Relaxed structures: Ba2MgAu6Si

In Ba2MgAu6Si, one Au atom in 18 was replaced by Pd, Ag or In. All runs used one cell of 30 atoms, in which the atoms and the lattice relaxed.

Ba2MgAu6Si (R-3m), relaxed in HSE06:
{"group": "R-3m", "cell": {"a": 6.819, "c": 18.408}, "sites": [["Au", "18h", 0.0532, 0.5266, 0.7819], ["Ba", "6c", 0, 0, 0.2855], ["Mg", "3a", 0, 0, 0], ["Si", "3b", 0, 0, 0.5]]}

Pd substituting for Au in Ba2MgAu6Si (R-3m), 1 in 18, relaxed in r2SCAN:
30
Lattice="-6.7797 -0.012 0.0175 3.3795 -5.8773 -0.0175 -0.0478 0.0276 18.3049" pbc="T T T"
Mg -6.759 -0.024 0.019
Ba 0.016 -3.935 0.873
Au -3.371 -4.251 2.102
Au -5.326 -0.851 2.113
Au -1.405 -0.845 2.102
Si -3.36 -1.986 3.069
Au 0.013 -5.594 4.023
Au -1.398 -3.119 4.036
Au 1.451 -3.104 4.023
Ba -6.768 -0.019 5.256
Mg 0.062 -3.962 6.142
Ba -3.401 -1.963 6.995
Au -1.467 -4.73 8.194
Au -0.037 -2.254 8.194
Pd 1.312 -4.684 8.34
Si 3.272 -5.815 9.036
Au -3.482 -3.565 10.062
Au -4.929 -1.08 10.117
Au -2.054 -1.091 10.062
Ba -0.065 -3.889 11.302
Mg -3.449 -1.935 12.179
Ba 3.335 -5.852 13.04
Au -4.863 -2.776 14.288
Au -2.008 -2.767 14.28
Au -3.428 -0.29 14.288
Si -0.046 -3.9 15.251
Au -2.005 -5.043 16.204
Au 1.921 -5.035 16.193
Au -0.036 -1.631 16.204
Ba -3.423 -1.95 17.437

Pd substituting for Au in Ba2MgAu6Si (R-3m), 1 in 18, relaxed in PBEsol:
30
Lattice="-6.7235 -0.0135 0.0125 3.3501 -5.8295 -0.0125 -0.0343 0.0198 18.1313" pbc="T T T"
Mg -6.705 -0.024 0.015
Ba 0.012 -3.903 0.857
Au -3.343 -4.229 2.113
Au -5.293 -0.84 2.119
Au -1.383 -0.833 2.113
Si -3.335 -1.97 3.045
Au 0.012 -5.533 3.951
Au -1.38 -3.099 3.969
Au 1.424 -3.087 3.951
Ba -6.712 -0.02 5.214
Mg 0.062 -3.931 6.083
Ba -3.376 -1.946 6.922
Au -1.444 -4.684 8.143
Au -0.039 -2.25 8.143
Pd 1.306 -4.649 8.275
Si 3.256 -5.775 8.962
Au -3.436 -3.532 9.941
Au -2.033 -1.101 9.941
Au -4.866 -1.086 9.993
Ba -0.047 -3.868 11.196
Mg -3.408 -1.928 12.064
Ba 3.319 -5.811 12.914
Au -4.799 -2.755 14.183
Au -1.992 -2.745 14.177
Au -3.387 -0.309 14.183
Si -0.035 -3.875 15.097
Au -1.988 -5.014 16.023
Au 1.922 -5.005 16.016
Au -0.025 -1.614 16.023
Ba -3.384 -1.942 17.278

Pd substituting for Au in Ba2MgAu6Si (R-3m), 1 in 18, relaxed in HSE06:
30
Lattice="-6.8021 -0.0143 0.0145 3.3887 -5.8979 -0.0145 -0.0396 0.0229 18.3631" pbc="T T T"
Mg -6.782 -0.026 0.017
Ba 0.014 -3.949 0.882
Au -3.385 -4.27 2.125
Au -5.349 -0.853 2.134
Au -1.408 -0.846 2.125
Si -3.375 -1.993 3.087
Au 0.008 -5.607 4.019
Au -1.402 -3.132 4.03
Au 1.446 -3.115 4.019
Ba -6.793 -0.02 5.265
Mg 0.06 -3.976 6.164
Ba -3.417 -1.969 7.027
Au -1.472 -4.743 8.235
Au -0.042 -2.266 8.235
Pd 1.334 -4.712 8.357
Si 3.286 -5.839 9.091
Au -3.482 -3.575 10.079
Au -4.931 -1.095 10.127
Au -2.058 -1.109 10.079
Ba -0.045 -3.915 11.316
Mg -3.453 -1.948 12.219
Ba 3.354 -5.878 13.096
Au -4.868 -2.791 14.349
Au -2.012 -2.78 14.343
Au -3.43 -0.301 14.349
Si -0.04 -3.918 15.294
Au -2.009 -5.067 16.243
Au 1.935 -5.059 16.231
Au -0.03 -1.639 16.243
Ba -3.429 -1.962 17.485

Ag substituting for Au in Ba2MgAu6Si (R-3m), 1 in 18, relaxed in r2SCAN:
30
Lattice="-6.804 0.0064 0.0049 3.4076 -5.8892 -0.0049 -0.0135 0.0078 18.3518" pbc="T T T"
Ba 0.014 -3.93 0.871
Au -3.396 -4.235 2.094
Au -5.363 -0.825 2.097
Au -1.427 -0.824 2.094
Si -3.399 -1.96 3.04
Au 0.026 -5.589 4.037
Au -1.424 -3.099 3.998
Au 1.457 -3.111 4.037
Ba -6.778 -0.009 5.218
Mg -0.03 -3.905 6.115
Ba -3.42 -1.947 6.947
Au -1.461 -4.729 8.202
Au -0.032 -2.253 8.202
Ag 1.38 -4.719 8.315
Si -6.781 -0.007 9.277
Au -3.42 -3.6 10.103
Au -4.811 -1.144 10.115
Au -1.989 -1.122 10.103
Ba -0.034 -3.902 11.401
Mg -3.406 -1.955 12.228
Ba 3.392 -5.88 13.12
Au -4.845 -2.777 14.325
Au -1.972 -2.783 14.321
Au -3.414 -0.299 14.325
Si -0.004 -3.919 15.294
Au -1.971 -5.053 16.252
Au 1.964 -5.056 16.251
Au -0.006 -1.649 16.252
Ba -3.406 -1.955 17.475
Mg -6.809 0.01 18.353

Ag substituting for Au in Ba2MgAu6Si (R-3m), 1 in 18, relaxed in PBEsol:
30
Lattice="-6.7464 0.0056 0.0072 3.3781 -5.8398 -0.0072 -0.0196 0.0113 18.1675" pbc="T T T"
Ba 0.015 -3.898 0.854
Au -3.369 -4.209 2.102
Au -5.328 -0.813 2.109
Au -1.407 -0.812 2.102
Si -3.368 -1.945 3.022
Au -1.399 -3.082 3.927
Au 0.019 -5.527 3.963
Au 1.428 -3.087 3.963
Ba -6.725 -0.006 5.179
Mg -0.027 -3.874 6.056
Ba -3.394 -1.93 6.88
Au -1.438 -4.683 8.152
Ag 1.363 -4.676 8.241
Au -0.032 -2.248 8.152
Si -6.738 0.001 9.164
Au -3.39 -3.556 9.979
Au -4.775 -1.132 9.989
Au -1.984 -1.12 9.979
Ba -0.036 -3.869 11.284
Mg -3.387 -1.934 12.107
Ba 3.358 -5.828 12.973
Au -4.797 -2.746 14.216
Au -1.974 -2.75 14.21
Au -3.388 -0.307 14.216
Si -0.011 -3.883 15.137
Au -1.971 -5.014 16.058
Au 1.953 -5.017 16.054
Au -0.012 -1.62 16.058
Ba -3.383 -1.936 17.311
Mg -6.757 0.012 18.172

Ag substituting for Au in Ba2MgAu6Si (R-3m), 1 in 18, relaxed in HSE06:
30
Lattice="-6.8326 0.0083 0.0028 3.4235 -5.9131 -0.0028 -0.0079 0.0046 18.4105" pbc="T T T"
Ba 0.011 -3.943 0.884
Au -3.415 -4.25 2.112
Au -5.393 -0.823 2.116
Au -1.436 -0.823 2.112
Si -3.418 -1.963 3.049
Au 0.024 -5.604 4.035
Au -1.433 -3.109 3.993
Au 1.456 -3.123 4.035
Ba -6.807 -0.007 5.217
Mg -0.04 -3.914 6.132
Ba -3.434 -1.954 6.977
Au -1.464 -4.747 8.242
Au -0.03 -2.263 8.242
Ag 1.4 -4.745 8.336
Si -6.795 -0.014 9.331
Au -3.42 -3.615 10.125
Au -4.813 -1.158 10.13
Au -1.989 -1.136 10.125
Ba -0.022 -3.924 11.424
Mg -3.413 -1.966 12.271
Ba 3.414 -5.907 13.175
Au -4.855 -2.788 14.388
Au -1.979 -2.794 14.387
Au -3.422 -0.306 14.388
Si 0.002 -3.937 15.339
Au -1.975 -5.076 16.291
Au 1.982 -5.081 16.287
Au -0.001 -1.656 16.291
Ba -3.416 -1.964 17.525
Mg -6.835 0.01 18.408

In substituting for Au in Ba2MgAu6Si (R-3m), 1 in 18, relaxed in r2SCAN:
30
Lattice="-6.838 0.048 -0.0221 3.4606 -5.8979 0.0221 0.0597 -0.0345 18.4871" pbc="T T T"
Ba 0.022 -3.913 0.876
Au -3.414 -4.19 2.082
Au -5.41 -0.776 2.064
Au -1.456 -0.798 2.082
Si -3.44 -1.914 3.026
Au 0.026 -5.547 4.037
Au -1.452 -3.062 3.979
Au 1.44 -3.099 4.037
Ba -6.819 0.037 5.189
Mg -0.108 -3.837 6.137
Ba -3.443 -1.912 6.892
Au -1.484 -4.798 8.236
Au 0.036 -2.166 8.236
In 1.506 -4.769 8.263
Si -6.664 -0.053 9.759
Au -3.366 -3.596 10.131
Au -1.946 -1.137 10.131
Au -4.687 -1.194 10.235
Ba 0.041 -3.924 11.516
Mg -3.284 -2.004 12.322
Ba -6.755 0 13.298
Au -4.752 -2.799 14.426
Au -1.868 -2.821 14.434
Au -3.33 -0.335 14.426
Si 0.113 -3.965 15.405
Au -1.865 -5.065 16.395
Au 2.082 -5.102 16.406
Au 0.076 -1.702 16.395
Ba -3.349 -1.966 17.592
Mg 3.515 -5.929 18.501

In substituting for Au in Ba2MgAu6Si (R-3m), 1 in 18, relaxed in PBEsol:
30
Lattice="-6.7919 0.057 -0.0149 3.4453 -5.8534 0.0149 0.0407 -0.0235 18.2681" pbc="T T T"
Ba 0.029 -3.881 0.86
Au -3.392 -4.161 2.093
Au -1.439 -0.779 2.093
Au -5.395 -0.75 2.088
Si -3.419 -1.89 2.981
Au -1.429 -3.039 3.897
Au 0.025 -5.491 3.965
Au 1.421 -3.073 3.965
Ba 0.012 -0.007 5.172
Mg -0.117 -3.797 6.058
Ba -3.422 -1.889 6.804
Au -1.442 -4.726 8.187
In 1.504 -4.733 8.162
Au 0.025 -2.184 8.187
Si -6.623 -0.041 9.634
Au -3.341 -3.553 9.991
Au -1.94 -1.127 9.991
Au -4.65 -1.18 10.062
Ba 0.032 -3.883 11.38
Mg -3.28 -1.971 12.175
Ba -6.73 0.021 13.124
Au -4.725 -2.753 14.289
Au -1.886 -2.776 14.299
Au -3.325 -0.328 14.289
Si 0.098 -3.921 15.224
Au 2.072 -5.061 16.17
Au -1.875 -5.019 16.167
Au 0.063 -1.663 16.167
Ba -3.343 -1.934 17.391
Mg 3.479 -5.873 18.277

In substituting for Au in Ba2MgAu6Si (R-3m), 1 in 18, relaxed in HSE06:
30
Lattice="-6.863 0.0508 -0.0148 3.4754 -5.9181 0.0148 0.0401 -0.0232 18.5455" pbc="T T T"
Ba 0.023 -3.925 0.881
Au -3.431 -4.205 2.109
Au -5.441 -0.77 2.098
Au -1.461 -0.794 2.109
Si -3.454 -1.917 3.036
Au 0.02 -5.559 4.027
Au -1.451 -3.074 3.97
Au 1.436 -3.105 4.027
Ba -6.848 0.042 5.219
Mg -0.109 -3.848 6.157
Ba -3.445 -1.923 6.93
Au -1.494 -4.822 8.274
In 1.526 -4.793 8.275
Au 0.042 -2.163 8.274
Si -6.696 -0.046 9.841
Au -3.382 -3.601 10.16
Au -4.7 -1.198 10.228
Au -1.96 -1.138 10.16
Ba 0.016 -3.921 11.519
Mg -3.322 -1.994 12.362
Ba -6.801 0.015 13.348
Au -4.786 -2.792 14.492
Au -1.907 -2.81 14.505
Au -3.363 -0.327 14.492
Si 0.092 -3.965 15.438
Au -1.892 -5.071 16.431
Au 2.076 -5.11 16.435
Au 0.058 -1.693 16.431
Ba -3.384 -1.958 17.644
Mg 3.507 -5.936 18.554
